Relaxed structures: SrCaAuSi3

In SrCaAuSi3, one Si atom in 12 (site 1 of 2) was replaced by As or Sb. All runs used one cell of 24 atoms, in which the atoms and the lattice relaxed.

SrCaAuSi3 (Fmmm), relaxed in r2SCAN:
{"group": "Fmmm", "cell": {"a": 8.294, "b": 9.061, "c": 14.344}, "sites": [["Au", "8i", 0, 0, 0.332], ["Ca", "8f", 0.25, 0.25, 0.25], ["Si", "8i", 0, 0, 0.1643], ["Si", "16n", 0.2458, 0, 0.0827], ["Sr", "8h", 0, 0.2491, 0]]}

SrCaAuSi3 (Fmmm), relaxed in PBEsol:
{"group": "Fmmm", "cell": {"a": 8.255, "b": 8.907, "c": 14.284}, "sites": [["Au", "8i", 0, 0, 0.3319], ["Ca", "8f", 0.25, 0.25, 0.25], ["Si", "8i", 0, 0, 0.1643], ["Si", "16n", 0.2464, 0, 0.0828], ["Sr", "8h", 0, 0.2485, 0]]}

SrCaAuSi3 (Fmmm), relaxed in r2SCAN+SOC:
{"group": "Fmmm", "cell": {"a": 8.279, "b": 9.066, "c": 14.321}, "sites": [["Au", "8i", 0, 0, 0.332], ["Ca", "8f", 0.25, 0.25, 0.25], ["Si", "8i", 0, 0, 0.1645], ["Si", "16n", 0.2462, 0, 0.0828], ["Sr", "8h", 0, 0.2491, 0]]}

SrCaAuSi3 (Fmmm), relaxed in HSE06:
{"group": "Fmmm", "cell": {"a": 8.29, "b": 9.073, "c": 14.348}, "sites": [["Au", "8i", 0, 0, 0.3319], ["Ca", "8f", 0.25, 0.25, 0.25], ["Si", "8i", 0, 0, 0.1638], ["Si", "16n", 0.2456, 0, 0.0824], ["Sr", "8h", 0, 0.2484, 0]]}

SrCaAuSi3 (Fmmm), relaxed in HSE12s:
{"group": "Fmmm", "cell": {"a": 8.288, "b": 9.081, "c": 14.341}, "sites": [["Au", "8i", 0, 0, 0.3319], ["Ca", "8f", 0.25, 0.25, 0.25], ["Si", "8i", 0, 0, 0.1636], ["Si", "16n", 0.2454, 0, 0.0823], ["Sr", "8h", 0, 0.2486, 0]]}

As substituting for Si (site 1 of 2) in SrCaAuSi3 (Fmmm), 1 in 12, relaxed in r2SCAN:
24
Lattice="-8.3153 0 0 0 -4.5381 -7.171 0 -4.5381 7.171" pbc="T T T"
Si -6.263 -4.538 -5.974
Si -2.053 -4.538 -5.974
Au -4.158 -4.538 -4.76
Si 0 -4.538 -4.818
Ca -6.252 -6.803 -3.587
Ca -2.064 -6.803 -3.587
Ca -6.252 -2.274 -3.587
Ca -2.064 -2.274 -3.587
Si -4.158 -4.538 -2.36
Au 0 -4.538 -2.409
Si -6.203 -4.538 -1.213
Si -2.113 -4.538 -1.213
Sr -4.158 -6.784 0.012
Sr 0 -6.84 -0.005
Sr -4.158 -2.292 0.012
Sr 0 -2.236 -0.005
Si -6.278 -4.538 1.144
Si -2.038 -4.538 1.144
As -4.158 -4.538 2.32
Au 0 -4.538 2.426
Si 0 -4.538 4.825
Au -4.158 -4.538 4.87
Si -6.287 -4.538 5.991
Si -2.028 -4.538 5.991

As substituting for Si (site 1 of 2) in SrCaAuSi3 (Fmmm), 1 in 12, relaxed in PBEsol:
24
Lattice="-8.2798 0 0 0 -4.4585 -7.1409 0 -4.4585 7.1409" pbc="T T T"
Si -6.232 -4.459 -5.949
Si -2.048 -4.459 -5.949
Si 0 -4.459 -4.799
Au -4.14 -4.459 -4.739
Ca -6.223 -6.683 -3.571
Ca -2.056 -6.683 -3.571
Ca -6.223 -2.234 -3.571
Ca -2.056 -2.234 -3.571
Au 0 -4.459 -2.402
Si -4.14 -4.459 -2.35
Si -6.181 -4.459 -1.207
Si -2.099 -4.459 -1.207
Sr -4.14 -6.66 0.01
Sr 0 -6.723 -0.003
Sr -4.14 -2.257 0.01
Sr 0 -2.194 -0.003
Si -6.254 -4.459 1.142
Si -2.026 -4.459 1.142
As -4.14 -4.459 2.311
Au 0 -4.459 2.421
Au -4.14 -4.459 4.833
Si 0 -4.459 4.808
Si -6.254 -4.459 5.967
Si -2.026 -4.459 5.967

As substituting for Si (site 1 of 2) in SrCaAuSi3 (Fmmm), 1 in 12, relaxed in r2SCAN+SOC:
24
Lattice="-8.2995 0 0 0 -4.5398 -7.1623 0 -4.5398 7.1623" pbc="T T T"
Si -6.248 -4.54 -5.964
Si -2.052 -4.54 -5.964
Au -4.15 -4.54 -4.753
Si 0 -4.54 -4.807
Ca -6.239 -6.805 -3.582
Ca -2.06 -6.805 -3.582
Ca -6.239 -2.274 -3.582
Ca -2.06 -2.274 -3.582
Si -4.15 -4.54 -2.36
Au 0 -4.54 -2.405
Si -6.194 -4.54 -1.213
Si -2.106 -4.54 -1.213
Sr -4.15 -6.788 0.012
Sr 0 -6.842 -0.005
Sr -4.15 -2.291 0.012
Sr 0 -2.237 -0.005
Si -6.269 -4.54 1.144
Si -2.03 -4.54 1.144
As -4.15 -4.54 2.32
Au 0 -4.54 2.422
Si 0 -4.54 4.815
Au -4.15 -4.54 4.859
Si -6.271 -4.54 5.983
Si -2.028 -4.54 5.983

As substituting for Si (site 1 of 2) in SrCaAuSi3 (Fmmm), 1 in 12, relaxed in HSE06:
24
Lattice="-8.3074 0 0 0 -4.5475 -7.172 0 -4.5475 7.172" pbc="T T T"
Si -6.258 -4.548 -5.979
Si -2.05 -4.548 -5.979
Au -4.154 -4.548 -4.759
Si 0 -4.548 -4.824
Ca -6.249 -6.814 -3.586
Ca -2.058 -6.814 -3.586
Ca -6.249 -2.281 -3.586
Ca -2.058 -2.281 -3.586
Si -4.154 -4.548 -2.354
Au 0 -4.548 -2.407
Si -6.194 -4.548 -1.209
Si -2.113 -4.548 -1.209
Sr 0 -6.862 -0.004
Sr -4.154 -6.794 0.01
Sr -4.154 -2.301 0.01
Sr 0 -2.233 -0.004
Si -6.267 -4.548 1.143
Si -2.04 -4.548 1.143
As -4.154 -4.548 2.314
Au 0 -4.548 2.427
Si 0 -4.548 4.832
Au -4.154 -4.548 4.858
Si -6.281 -4.548 5.994
Si -2.027 -4.548 5.994

As substituting for Si (site 1 of 2) in SrCaAuSi3 (Fmmm), 1 in 12, relaxed in HSE12s:
24
Lattice="-8.3043 0 0 0 -4.5518 -7.168 0 -4.5518 7.168" pbc="T T T"
Si -6.257 -4.552 -5.977
Si -2.047 -4.552 -5.977
Au -4.152 -4.552 -4.755
Si 0 -4.552 -4.824
Ca -6.247 -6.82 -3.584
Ca -2.057 -6.82 -3.584
Ca -6.247 -2.284 -3.584
Ca -2.057 -2.284 -3.584
Au 0 -4.552 -2.406
Si -4.152 -4.552 -2.349
Si -6.19 -4.552 -1.206
Si -2.114 -4.552 -1.206
Sr 0 -6.867 -0.004
Sr -4.152 -6.802 0.01
Sr -4.152 -2.302 0.01
Sr 0 -2.236 -0.004
Si -6.263 -4.552 1.141
Si -2.041 -4.552 1.141
As -4.152 -4.552 2.309
Au 0 -4.552 2.427
Si 0 -4.552 4.831
Au -4.152 -4.552 4.855
Si -6.28 -4.552 5.992
Si -2.024 -4.552 5.992

Sb substituting for Si (site 1 of 2) in SrCaAuSi3 (Fmmm), 1 in 12, relaxed in r2SCAN:
24
Lattice="-8.3742 0 0 0 -4.5607 -7.2356 0 -4.5607 7.2356" pbc="T T T"
Si -6.313 -4.561 -6.02
Si -2.061 -4.561 -6.02
Si 0 -4.561 -4.867
Au -4.187 -4.561 -4.806
Ca -6.327 -6.808 -3.612
Ca -2.047 -6.808 -3.612
Ca -6.327 -2.313 -3.612
Ca -2.047 -2.313 -3.612
Si -4.187 -4.561 -2.389
Au 0 -4.561 -2.449
Si -6.257 -4.561 -1.253
Si -2.117 -4.561 -1.253
Sr 0 -6.884 -0.014
Sr -4.187 -6.827 -0.01
Sr -4.187 -2.294 -0.01
Sr 0 -2.238 -0.014
Si -6.4 -4.561 1.094
Si -1.975 -4.561 1.094
Sb -4.187 -4.561 2.395
Au 0 -4.561 2.462
Si 0 -4.561 4.865
Au -4.187 -4.561 5.034
Si -6.352 -4.561 6.07
Si -2.022 -4.561 6.07

Sb substituting for Si (site 1 of 2) in SrCaAuSi3 (Fmmm), 1 in 12, relaxed in PBEsol:
24
Lattice="-8.337 0 0 0 -4.4785 -7.2057 0 -4.4785 7.2057" pbc="T T T"
Si -6.28 -4.479 -5.995
Si -2.057 -4.479 -5.995
Au -4.169 -4.479 -4.787
Si 0 -4.479 -4.849
Ca -6.297 -6.688 -3.595
Ca -2.04 -6.688 -3.595
Ca -6.297 -2.269 -3.595
Ca -2.04 -2.269 -3.595
Si -4.169 -4.479 -2.381
Au 0 -4.479 -2.442
Si -6.233 -4.479 -1.248
Si -2.104 -4.479 -1.248
Sr 0 -6.762 -0.014
Sr -4.169 -6.698 -0.013
Sr -4.169 -2.259 -0.013
Sr 0 -2.195 -0.014
Si -6.376 -4.479 1.091
Si -1.961 -4.479 1.091
Sb -4.169 -4.479 2.382
Au 0 -4.479 2.46
Si 0 -4.479 4.85
Au -4.169 -4.479 5.001
Si -6.319 -4.479 6.046
Si -2.018 -4.479 6.046

Sb substituting for Si (site 1 of 2) in SrCaAuSi3 (Fmmm), 1 in 12, relaxed in r2SCAN+SOC:
24
Lattice="-8.3586 0 0 0 -4.562 -7.2271 0 -4.562 7.2271" pbc="T T T"
Si -6.298 -4.562 -6.011
Si -2.061 -4.562 -6.011
Si 0 -4.562 -4.856
Au -4.179 -4.562 -4.8
Ca -6.315 -6.811 -3.607
Ca -2.043 -6.811 -3.607
Ca -6.315 -2.313 -3.607
Ca -2.043 -2.313 -3.607
Si -4.179 -4.562 -2.39
Au 0 -4.562 -2.446
Si -6.249 -4.562 -1.253
Si -2.11 -4.562 -1.253
Sr 0 -6.886 -0.015
Sr -4.179 -6.831 -0.01
Sr -4.179 -2.293 -0.01
Sr 0 -2.238 -0.015
Si -6.391 -4.562 1.094
Si -1.968 -4.562 1.094
Sb -4.179 -4.562 2.393
Au 0 -4.562 2.458
Si 0 -4.562 4.856
Au -4.179 -4.562 5.024
Si -6.336 -4.562 6.062
Si -2.023 -4.562 6.062

Sb substituting for Si (site 1 of 2) in SrCaAuSi3 (Fmmm), 1 in 12, relaxed in HSE06:
24
Lattice="-8.3666 0 0 0 -4.5695 -7.2357 0 -4.5695 7.2357" pbc="T T T"
Si -6.309 -4.57 -6.024
Si -2.058 -4.57 -6.024
Si 0 -4.57 -4.872
Au -4.183 -4.57 -4.805
Ca -6.322 -6.82 -3.611
Ca -2.044 -6.82 -3.611
Ca -6.322 -2.319 -3.611
Ca -2.044 -2.319 -3.611
Si -4.183 -4.57 -2.382
Au 0 -4.57 -2.447
Si -6.249 -4.57 -1.248
Si -2.117 -4.57 -1.248
Sr 0 -6.905 -0.012
Sr -4.183 -6.836 -0.013
Sr -4.183 -2.303 -0.013
Sr 0 -2.234 -0.012
Si -6.391 -4.57 1.093
Si -1.976 -4.57 1.093
Sb -4.183 -4.57 2.384
Au 0 -4.57 2.465
Si 0 -4.57 4.873
Au -4.183 -4.57 5.021
Si -6.345 -4.57 6.072
Si -2.021 -4.57 6.072

Sb substituting for Si (site 1 of 2) in SrCaAuSi3 (Fmmm), 1 in 12, relaxed in HSE12s:
24
Lattice="-8.3644 0 0 0 -4.5741 -7.2317 0 -4.5741 7.2317" pbc="T T T"
Si -6.309 -4.574 -6.023
Si -2.055 -4.574 -6.023
Si 0 -4.574 -4.872
Au -4.182 -4.574 -4.802
Ca -6.321 -6.826 -3.609
Ca -2.044 -6.826 -3.609
Ca -6.321 -2.322 -3.609
Ca -2.044 -2.322 -3.609
Si -4.182 -4.574 -2.377
Au 0 -4.574 -2.446
Si -6.246 -4.574 -1.246
Si -2.118 -4.574 -1.246
Sr 0 -6.911 -0.012
Sr -4.182 -6.845 -0.013
Sr -4.182 -2.303 -0.013
Sr 0 -2.238 -0.012
Si -6.388 -4.574 1.092
Si -1.976 -4.574 1.092
Sb -4.182 -4.574 2.38
Au 0 -4.574 2.464
Si 0 -4.574 4.873
Au -4.182 -4.574 5.017
Si -6.345 -4.574 6.07
Si -2.019 -4.574 6.07
